Crystal record: V4In2O9 (C2/m)

The starting structure is that of Tl2Ti4O9 (C2/m), with Ti replaced by V, and Tl replaced by In.

VASP relaxed the atoms and the lattice in PBE+U, with PBE PAW potentials (O, V_pv, In_d), a 520 eV cutoff, Gaussian smearing of 0.05 eV, U = 3.25 eV on V d and 6×6×2 k-points along the computed cell's own vectors. r2SCAN was run once at that geometry, with no U, from the same starting spins. The spins are collinear and spin–orbit coupling is left out, so no moment has an orbital part. An atom's moment is the part within a sphere round it, so the atoms' moments needn't add up to the cell's. In a test, such moments on V to Ni lay typically 0.2 to 0.4 μB from measured ordered moments. In a test, a search of spin orders like the one below ended with antiparallel spins for three in four known antiferromagnets, and with parallel ones for seven in eight ferromagnets.

Computing times, on virtual CPUs of a shared Intel Xeon server
Method | k-points | Work | Runs | Total CPU time
PBE+U (VASP) | 6×6×2 | 1 cell of 30 atoms, relaxed | 7 | 17 h
r2SCAN (VASP) | 6×6×2 | 1 cell of 30 atoms, fixed geometry | 1 | 5.7 h
A total includes any relaxation, mostly from another method's geometry, and further runs for band edges, spin states, other properties or references, whose cells and meshes can differ.

The atoms moved far, or the cell changed much in shape, as it relaxed. So its bonds may not be those of the starting structure. The PBE+U formation energy is against the pure elements, each relaxed by the same method but with no U on V. It includes the fitted corrections of Wang et al. (2021) that the Materials Project uses: −0.687 eV for each O and −1.700 eV for each V. In a test on known compounds, such values lay typically 0.05 eV per atom from measured enthalpies, and over 0.18 in one case of ten. It doesn't show whether the crystal is stable against other compounds.

The crystal is monoclinic, C2/m (No. 12), with a = 18.615 Å, b = 3.865 Å, c = 11.999 Å, β = 105.9°. These and the sites are of the conventional cell, and the computed one has 30 atoms.

Element | Site | Position | Spin moment in PBE+U (μB) | Spin moment in r2SCAN (μB)
O | 4i | 0.7708, 0, 0.1983 | −0.01 | −0.01
O | 4i | 0.3049, 0, 0.3547 | −0.01 | −0.01
O | 4i | 0.3442, 0, 0.1397 | −0.02 | −0.02
O | 4i | 0.2676, 0, 0.5751 | −0.01 | −0.01
O | 4i | 0.0868, 0, 0.6826 | −0.09 | −0.11
O | 4i | 0.0379, 0, 0.8779 | −0.10 | −0.11
O | 4i | 0.1207, 0, 0.4639 | 0.00 | 0.01
O | 4i | 0.1606, 0, 0.2484 | −0.08 | −0.10
O | 4i | 0.1831, 0, 0.0292 | −0.10 | −0.12
V | 4i | 0.2463, 0, 0.1636 | 1.12 | 1.13
V | 4i | 0.1663, 0, 0.6350 | 1.09 | 1.08
V | 4i | 0.1269, 0, 0.8645 | 1.04 | 0.98
V | 4i | 0.2069, 0, 0.3968 | 1.07 | 1.08
In | 4i | 0.5544, 0, 0.1373 | −0.01 | −0.02
In | 4i | 0.5412, 0, 0.4014 | 0.00 | 0.00

Property | Method and value
Net spin moment of the 30-atom cell | PBE+U gives 8.00 μB, r2SCAN gives 8.01 μB
Formation energy | PBE+U gives −2.159 eV/atom
Volume | PBE+U gives 13.84 Å³ per atom

In PBE+U the state given has parallel spins, and a gap at the computed k-points. Its spins started with sizes of 3 μB on V. The crystal was first relaxed from a start with parallel spins, and two other patterns of signs were then tried at that geometry. The first state is the one given. The nearest other had antiparallel spins that don't cancel, with a net moment of 6.00 μB for this cell, and lay 6 meV per atom of V above it. So small a difference leaves the true order open. The relaxation kept the symmetry of the atoms and their starting spins. Any distortions of under 0.02 Å were then averaged out.